Trigonal CrTiVN3 from first principles

This crystal was derived from CrTiNbN3 (P3m1; itself made from TiN by substitution) by replacing Nb by V.

Method
Structure relaxed by PBE in the program Quantum ESPRESSO. Relaxed separately: the machine-learned potential PET-OMat-S and PBEsol (VASP).

Computing times, on virtual CPUs of a shared server
Method | k-points | One run
PBE (Quantum ESPRESSO) | 12×12×2 | 5.6 min on 8 CPUs
PBEsol (VASP) | 12×12×2 | not given
PET-OMat-S | n/a | under 1 s on 1 CPU
One run is the wall time to compute the 12-atom cell from scratch, at fixed geometry with those k-points, plus any analysis of its bands, orbitals and charges, which differs between methods.

A machine-learned potential finds that this structure, once disturbed, distorts and gains at least 8 meV per atom. The properties listed below are for a state without spin. A further run found that under PBEsol, which tends to favour moments less than PBE does, a magnetic state lies lower, so the missing moment very likely comes from the set-up. The density of states is a broadened average over interpolated bands, and can be 20% or more from the value at the Fermi level itself. A review of the runs doubts the volume per atom, density of states and formation energy from PBEsol (VASP), as this method may have relaxed the cell to another structure than the given one.

Properties
Property | PBE | PET-OMat-S | PBEsol
Formation energy (eV/atom) | −0.983 | −1.083 | −1.166
Volume per atom (Å³) | 8.91 | 9.02 | 8.62
Bulk modulus (GPa) | n/a | 248 | n/a
Density of states within 0.4 eV of E_F (states/eV per atom) | 0.83 | n/a | 0.89

It has no band gap in PBE, and the states at the Fermi level are mainly Cr d and V d.

Stability
At 0 K, PET-OMat-S finds it unstable, with imaginary vibration in a supercell of 48 atoms (down to 128i cm⁻¹).

Structure
data_CrTiVN3
_symmetry_space_group_name_H-M 'P3m1'
_symmetry_Int_Tables_number 156
_cell_length_a 2.965
_cell_length_b 2.965
_cell_length_c 14.04
_cell_angle_alpha 90
_cell_angle_beta 90
_cell_angle_gamma 120
loop_
_atom_site_label
_atom_site_fract_x
_atom_site_fract_y
_atom_site_fract_z
N1 0.6667 0.3333 0.0898
N2 0 0 0.256
N3 0.3333 0.6667 0.4154
N4 0.6667 0.3333 0.5851
N5 0 0 0.7491
N6 0.3333 0.6667 0.9203
Ti1 0 0 0.4999
Ti2 0.6667 0.3333 0.8342
Cr1 0.6667 0.3333 0.3177
Cr2 0.3333 0.6667 0.6587
V1 0 0 0.999
V2 0.3333 0.6667 0.1749